Relaxed structures: TaNbV2O6

In TaNbV2O6, the spins of the V atoms were started parallel, alternating in sign from one plane of V to the next, or absent. The atoms, the lattice and the sizes of the moments relaxed in each state.

TaNbV2O6 (R3), spins ferromagnetic, relaxed in r2SCAN (VASP):
{"group": "R3", "cell": {"a": 5.141, "c": 14.593}, "sites": [["Nb", "3a", 0, 0, 0.5027], ["O", "9b", 0.0029, 0.3503, 0.2633], ["O", "9b", 0.0105, 0.6947, 0.093], ["Ta", "3a", 0, 0, 0.0017], ["V", "3a", 0, 0, 0.1887], ["V", "3a", 0, 0, 0.6871]]}

TaNbV2O6 (R3), spins ferromagnetic, relaxed in PBEsol (VASP):
{"group": "R3", "cell": {"a": 4.934, "c": 15.061}, "sites": [["Nb", "3a", 0, 0, 0.5057], ["O", "9b", 0.0052, 0.3381, 0.263], ["O", "9b", 0.0127, 0.6698, 0.7606], ["Ta", "3a", 0, 0, 0.0052], ["V", "3a", 0, 0, 0.1841], ["V", "3a", 0, 0, 0.6834]]}

TaNbV2O6 (R3), spins alternating (0001) planes, relaxed in r2SCAN (VASP):
{"group": "R3", "cell": {"a": 5.108, "c": 14.849}, "sites": [["Nb", "3a", 0, 0, 0.4979], ["O", "9b", 0.001, 0.6918, 0.9089], ["O", "9b", 0.015, 0.3384, 0.0679], ["Ta", "3a", 0, 0, 0.999], ["V", "3a", 0, 0, 0.3114], ["V", "3a", 0, 0, 0.8122]]}

TaNbV2O6 (R3), spins alternating (0001) planes, relaxed in PBEsol (VASP):
{"group": "R3", "cell": {"a": 4.914, "c": 15.137}, "sites": [["Nb", "3a", 0, 0, 0.5054], ["O", "9b", 0.0064, 0.3382, 0.2638], ["O", "9b", 0.0163, 0.6754, 0.7601], ["Ta", "3a", 0, 0, 0.005], ["V", "3a", 0, 0, 0.1839], ["V", "3a", 0, 0, 0.6833]]}

TaNbV2O6 (R3), no spin, relaxed in r2SCAN (VASP):
{"group": "R3", "cell": {"a": 4.969, "c": 14.861}, "sites": [["Nb", "3a", 0, 0, 0.5062], ["O", "9b", 0.0002, 0.3269, 0.2635], ["O", "9b", 0.0159, 0.6789, 0.7608], ["Ta", "3a", 0, 0, 0.0044], ["V", "3a", 0, 0, 0.1839], ["V", "3a", 0, 0, 0.6818]]}

TaNbV2O6 (R3), no spin, relaxed in PBEsol (VASP):
{"group": "R3", "cell": {"a": 4.881, "c": 15.111}, "sites": [["Nb", "3a", 0, 0, 0.494], ["O", "9b", 0.0024, 0.6538, 0.5722], ["O", "9b", 0.0098, 0.3365, 0.4036], ["Ta", "3a", 0, 0, 0.9949], ["V", "3a", 0, 0, 0.3179], ["V", "3a", 0, 0, 0.8167]]}
